Relaxed structures: ScZn2

One point defect at a time was put into ScZn2: Sc vacancy; Zn vacancy (12-fold site); Sc-on-Zn antisite (12-fold site). The perfect cell has 36 atoms. Its lattice was held, and the atoms relaxed.

A neutral Sc vacancy in ScZn2 (P63/mmc), 36-atom cell, relaxed in r2SCAN:
{"group": "P31m", "cell": {"a": 9.038, "c": 8.408}, "sites": [["Sc", "1a", 0, 0, 0.397], ["Sc", "2b", "1/3", "2/3", 0.0553], ["Sc", "2b", "1/3", "2/3", 0.4441], ["Sc", "3c", 0, 0.6718, 0.5636], ["Sc", "3c", 0, 0.6936, 0.9501], ["Zn", "3c", 0, 0.1604, 0.7423], ["Zn", "3c", 0, 0.3383, 0.4989], ["Zn", "3c", 0, 0.3437, 0.0019], ["Zn", "3c", 0, 0.5101, 0.2503], ["Zn", "6d", 0.1694, 0.3395, 0.2517], ["Zn", "6d", 0.1701, 0.5013, 0.752]]}

A neutral Sc vacancy in ScZn2 (P63/mmc), 36-atom cell, relaxed in PBEsol:
{"group": "P31m", "cell": {"a": 8.985, "c": 8.325}, "sites": [["Sc", "1a", 0, 0, 0.4015], ["Sc", "2b", "1/3", "2/3", 0.0536], ["Sc", "2b", "1/3", "2/3", 0.4425], ["Sc", "3c", 0, 0.6702, 0.5644], ["Sc", "3c", 0, 0.6937, 0.9511], ["Zn", "3c", 0, 0.1611, 0.7423], ["Zn", "3c", 0, 0.3388, 0.499], ["Zn", "3c", 0, 0.3433, 0.0014], ["Zn", "3c", 0, 0.5098, 0.2498], ["Zn", "6d", 0.1692, 0.3387, 0.2521], ["Zn", "6d", 0.1702, 0.5016, 0.7515]]}

A neutral Zn vacancy (12-fold site) in ScZn2 (P63/mmc), 36-atom cell, relaxed in r2SCAN:
{"group": "Amm2", "cell": {"a": 8.408, "b": 15.653, "c": 9.038}, "sites": [["Sc", "4c", 0.1912, 0, 0.664], ["Sc", "4c", 0.3121, 0, 0.9979], ["Sc", "8f", 0.1897, 0.1632, 0.169], ["Sc", "8f", 0.3098, 0.1711, 0.5013], ["Zn", "2a", 0, 0, 0.1598], ["Zn", "4c", 0.2492, 0, 0.3317], ["Zn", "4d", 0, 0.0807, 0.9155], ["Zn", "4d", 0, 0.085, 0.42], ["Zn", "4d", 0, 0.1678, 0.6628], ["Zn", "4d", 0, 0.2489, 0.4202], ["Zn", "4e", 0.5, 0.0805, 0.7407], ["Zn", "4e", 0.5, 0.0839, 0.2562], ["Zn", "4e", 0.5, 0.1647, 0.0053], ["Zn", "4e", 0.5, 0.2473, 0.2487], ["Zn", "8f", 0.2506, 0.1661, 0.8323]]}

A neutral Zn vacancy (12-fold site) in ScZn2 (P63/mmc), 36-atom cell, relaxed in PBEsol:
{"group": "Amm2", "cell": {"a": 8.325, "b": 15.563, "c": 8.985}, "sites": [["Sc", "4c", 0.1919, 0, 0.6634], ["Sc", "4c", 0.3115, 0, 0.9974], ["Sc", "8f", 0.1907, 0.163, 0.1691], ["Sc", "8f", 0.3089, 0.1713, 0.5014], ["Zn", "2a", 0, 0, 0.16], ["Zn", "4c", 0.2494, 0, 0.3321], ["Zn", "4d", 0, 0.0809, 0.9158], ["Zn", "4d", 0, 0.085, 0.4198], ["Zn", "4d", 0, 0.1678, 0.663], ["Zn", "4d", 0, 0.249, 0.4198], ["Zn", "4e", 0.5, 0.0805, 0.7399], ["Zn", "4e", 0.5, 0.0839, 0.2571], ["Zn", "4e", 0.5, 0.1645, 0.0052], ["Zn", "4e", 0.5, 0.2475, 0.2487], ["Zn", "8f", 0.2508, 0.1661, 0.8323]]}

A neutral Sc-on-Zn antisite (12-fold site) in ScZn2 (P63/mmc), 36-atom cell, relaxed in r2SCAN:
{"group": "Amm2", "cell": {"a": 8.408, "b": 15.653, "c": 9.038}, "sites": [["Sc", "2b", 0.5, 0, 0.4973], ["Sc", "4c", 0.1803, 0, 0.6676], ["Sc", "4c", 0.3121, 0, 0.9983], ["Sc", "8f", 0.1885, 0.165, 0.1684], ["Sc", "8f", 0.308, 0.1703, 0.5028], ["Zn", "2a", 0, 0, 0.1596], ["Zn", "4c", 0.2416, 0, 0.3262], ["Zn", "4d", 0, 0.0817, 0.9178], ["Zn", "4d", 0, 0.0859, 0.4202], ["Zn", "4d", 0, 0.1681, 0.6654], ["Zn", "4d", 0, 0.2476, 0.4227], ["Zn", "4e", 0.5, 0.0838, 0.75], ["Zn", "4e", 0.5, 0.0864, 0.2395], ["Zn", "4e", 0.5, 0.1657, 0.0024], ["Zn", "4e", 0.5, 0.2471, 0.2489], ["Zn", "8f", 0.2487, 0.1685, 0.835]]}

A neutral Sc-on-Zn antisite (12-fold site) in ScZn2 (P63/mmc), 36-atom cell, relaxed in PBEsol:
{"group": "Amm2", "cell": {"a": 8.325, "b": 15.563, "c": 8.985}, "sites": [["Sc", "2b", 0.5, 0, 0.4993], ["Sc", "4c", 0.1806, 0, 0.6676], ["Sc", "4c", 0.3114, 0, 0.9983], ["Sc", "8f", 0.1895, 0.165, 0.168], ["Sc", "8f", 0.3075, 0.1699, 0.5027], ["Zn", "2a", 0, 0, 0.1591], ["Zn", "4c", 0.2424, 0, 0.3251], ["Zn", "4d", 0, 0.0817, 0.9176], ["Zn", "4d", 0, 0.0857, 0.4196], ["Zn", "4d", 0, 0.168, 0.6652], ["Zn", "4d", 0, 0.2478, 0.4222], ["Zn", "4e", 0.5, 0.0835, 0.7519], ["Zn", "4e", 0.5, 0.0861, 0.2403], ["Zn", "4e", 0.5, 0.1662, 0.0028], ["Zn", "4e", 0.5, 0.2472, 0.2489], ["Zn", "8f", 0.2488, 0.1685, 0.8349]]}
